Computed properties of Ba2ZrBiO6 (P21/c)

Ba2ZrBiO6 was derived from Sr2ZrBiO6 (P21/c) by replacing Sr by Ba.

Method
We optimised the atoms and lattice with plane-wave PBEsol in VASP, keeping the symmetry.

Computing times, on virtual CPUs of a shared AMD EPYC server
Method | k-points | One run
PBEsol (VASP) | 7×5×4 | 3.5 min on 12 CPUs
TASK (VASP) | 7×5×4 | 5.1 min on 12 CPUs
r2SCAN (VASP) | 7×5×4 | 4.9 min on 16 CPUs
One run is the wall time to compute the 20-atom cell from scratch, at fixed geometry with those k-points, plus any analysis of its bands, orbitals and charges, which differs between methods.

A machine-learned potential finds that this structure, once disturbed, distorts and gains at least 8 meV per atom. The density of states is a broadened average over interpolated bands, and can be 20% or more from the value at the Fermi level itself.

Properties
Method | Formation energy (eV/atom) | Volume per atom (Å³) | Density of states within 0.4 eV of E_F (states/eV per atom)
PBEsol | −2.638 | 15.50 | 0.20

It has no band gap in PBEsol, and the states at the Fermi level are mainly O p and Bi s.

Stability
PBEsol in the program GPAW and r2SCAN in the program VASP relax the crystal into a higher symmetry, or very nearly so.

Structure
The crystal is monoclinic (P21/c). Its primitive cell in POSCAR format:
Ba2ZrBiO6
1.0
0 6.0625 -0.0037
6.0213 0 0
0 -6.0471 -8.4891
O Ba Zr Bi
12 4 2 2
Direct
0.1951 0.5048 0.7587
0.8049 0.4952 0.2413
0.8049 0.0048 0.7413
0.1951 0.9952 0.2587
0.2828 0.2316 0.5341
0.7172 0.7684 0.4659
0.7172 0.7316 0.9659
0.2828 0.2684 0.0341
0.3042 0.7472 0.5346
0.6958 0.2528 0.4654
0.6958 0.2472 0.9654
0.3042 0.7528 0.0346
0.2549 0.5077 0.2502
0.7451 0.4923 0.7498
0.7451 0.0077 0.2498
0.2549 0.9923 0.7502
0.5 0.5 0
0.5 0 0.5
0 0.5 0.5
0 0 0